Relaxed structures: InGaAl2N4

In InGaAl2N4, one In atom in 4 was replaced by Mg, Y or Er. All runs used one cell of 32 atoms, in which the atoms and the lattice relaxed.

Mg substituting for In in InGaAl2N4 (P3m1), 1 in 4, relaxed in PBE (VASP):
{"group": "P3m1", "cell": {"a": 6.455, "c": 10.643}, "sites": [["Al", "1a", 0, 0, 0.0038], ["Al", "1c", "2/3", "1/3", 0.2344], ["Al", "3d", 0.0011, 0.5006, 0.0043], ["Al", "3d", 0.1658, 0.3317, 0.2381], ["Ga", "1c", "2/3", "1/3", 0.766], ["Ga", "3d", 0.1641, 0.3283, 0.7643], ["In", "3d", 0.0024, 0.5012, 0.5007], ["Mg", "1a", 0, 0, 0.5022], ["N", "1a", 0, 0, 0.1821], ["N", "1a", 0, 0, 0.7001], ["N", "1c", "2/3", "1/3", 0.4124], ["N", "1c", "2/3", "1/3", 0.9518], ["N", "3d", 0.0005, 0.5002, 0.1834], ["N", "3d", 0.1608, 0.3215, 0.4155], ["N", "3d", 0.1667, 0.3335, 0.9509], ["N", "3d", 0.5, 0.0001, 0.7053]]}

Y substituting for In in InGaAl2N4 (P3m1), 1 in 4, relaxed in PBE (VASP):
{"group": "P3m1", "cell": {"a": 6.512, "c": 10.721}, "sites": [["Al", "1a", 0, 0, 0.0034], ["Al", "1c", "2/3", "1/3", 0.2362], ["Al", "3d", 0.1675, 0.335, 0.2343], ["Al", "3d", 0.5002, 0.0004, 0.0051], ["Ga", "1c", "2/3", "1/3", 0.7649], ["Ga", "3d", 0.1668, 0.3337, 0.7691], ["In", "3d", 0.0018, 0.5009, 0.4976], ["N", "1a", 0, 0, 0.1818], ["N", "1a", 0, 0, 0.7182], ["N", "1c", "2/3", "1/3", 0.4128], ["N", "1c", "2/3", "1/3", 0.9502], ["N", "3d", 0.0007, 0.5004, 0.705], ["N", "3d", 0.1673, 0.3346, 0.4095], ["N", "3d", 0.1679, 0.3357, 0.9536], ["N", "3d", 0.5008, 0.0017, 0.182], ["Y", "1a", 0, 0, 0.504]]}
